Relaxed structures: HgO

In HgO, every Hg atom was replaced by Mg, Zn or Cd. Each began in the structure of HgO, and the atoms and the lattice relaxed within its symmetry.

HgO (Pnma), relaxed in PBE+D3(BJ) (GPAW):
{"group": "Pnma", "cell": {"a": 6.715, "b": 5.56, "c": 3.606}, "sites": [["Hg", "4c", 0.1157, 0.75, 0.7541], ["O", "4c", 0.1363, 0.25, 0.9159]]}

HgO (Pnma), relaxed in PBE+D3 (CP2K):
{"group": "Pnma", "cell": {"a": 6.77, "b": 5.644, "c": 3.684}, "sites": [["Hg", "4c", 0.1174, 0.75, 0.7544], ["O", "4c", 0.1348, 0.25, 0.9259]]}

MgO (Fm-3m), relaxed in PBE+D3(BJ) (GPAW):
{"group": "Fm-3m", "cell": {"a": 4.208}, "sites": [["Mg", "4a", 0, 0, 0], ["O", "4b", 0, 0, 0.5]]}

ZnO (Fm-3m), relaxed in PBE+D3(BJ) (GPAW):
{"group": "Fm-3m", "cell": {"a": 4.29}, "sites": [["O", "4b", 0, 0, 0.5], ["Zn", "4a", 0, 0, 0]]}

ZnO (started in Fm-3m), relaxed in PBE+D3 (CP2K):
{"group": "I4/mmm", "cell": {"a": 3.052, "c": 4.315}, "sites": [["O", "2b", 0, 0, 0.5], ["Zn", "2a", 0, 0, 0]]}

CdO (Fm-3m), relaxed in PBE+D3(BJ) (GPAW):
{"group": "Fm-3m", "cell": {"a": 4.721}, "sites": [["Cd", "4b", 0, 0, 0.5], ["O", "4a", 0, 0, 0]]}

CdO (Pnma), held on the lattice of HgO, relaxed in PBE+D3(BJ) (GPAW):
{"group": "Pnma", "cell": {"a": 6.715, "b": 5.56, "c": 3.606}, "sites": [["Cd", "4c", 0.1605, 0.75, 0.9999], ["O", "4c", 0.1601, 0.25, 0.9999]]}

CdO (Pnma), held on the lattice of HgO, relaxed in PBE+D3 (CP2K):
{"group": "Pnma", "cell": {"a": 6.77, "b": 5.644, "c": 3.684}, "sites": [["Cd", "4c", 0.1615, 0.75, 0.0001], ["O", "4c", 0.1616, 0.25, 0.0001]]}
